Relaxed structures: CdZnSnO4

One point defect at a time was put into CdZnSnO4: Zn vacancy; Cd-on-Zn antisite; Sn-on-Zn antisite. The perfect cell has 28 atoms. Its lattice was held, and the atoms relaxed.

A neutral Cd-on-Zn antisite in CdZnSnO4 (Imma), 28-atom cell, relaxed in PBEsol (VASP):
28
Lattice="0 6.1712 0 -6.4146 0 0 0 0 9.0702" pbc="T T T"
O -4.759 1.543 0.25
O -1.656 1.543 0.25
Cd -3.207 4.628 0.984
O 0 0.114 2.311
O -3.207 0.187 2.322
Sn -4.823 1.543 2.307
Sn -1.591 1.543 2.307
O -3.207 2.899 2.322
O 0 2.971 2.311
Zn 0 4.628 3.56
O -4.851 1.543 4.345
O -1.564 1.543 4.345
Cd -3.207 0.025 4.582
Cd -3.207 3.06 4.582
O -4.823 4.628 4.719
O -1.591 4.628 4.719
Zn 0 1.543 5.509
O 0 3.193 6.702
O 0 6.064 6.702
Sn -4.83 4.628 6.754
Sn -1.585 4.628 6.754
O -3.207 3.213 6.869
O -3.207 6.044 6.869
Zn -3.207 1.543 8.097
O -4.905 4.628 8.762
O -1.51 4.628 8.762
Cd 0 0.05 9.029
Cd 0 3.036 9.029

A neutral Sn-on-Zn antisite in CdZnSnO4 (Imma), 28-atom cell, relaxed in PBEsol (VASP):
28
Lattice="0 6.1712 0 -6.4146 0 0 0 0 9.0702" pbc="T T T"
O -4.757 1.543 0.259
O -1.657 1.543 0.259
Sn -3.207 4.628 0.988
O 0 0.111 2.301
O -3.207 0.204 2.341
Sn -4.84 1.543 2.328
Sn -1.575 1.543 2.328
O -3.207 2.881 2.341
O 0 2.975 2.301
Zn 0 4.628 3.54
O -4.861 1.543 4.367
O -1.554 1.543 4.367
Cd -3.207 0.039 4.596
Cd -3.207 3.046 4.596
O -4.82 4.628 4.692
O -1.594 4.628 4.692
Zn 0 1.543 5.528
O 0 3.194 6.708
Sn -4.836 4.628 6.719
Sn -1.578 4.628 6.719
O 0 6.063 6.708
O -3.207 3.22 6.872
O -3.207 6.037 6.872
Zn -3.207 1.543 8.095
O -4.877 4.628 8.75
O -1.538 4.628 8.75
Cd 0 0.056 9.018
Cd 0 3.03 9.018
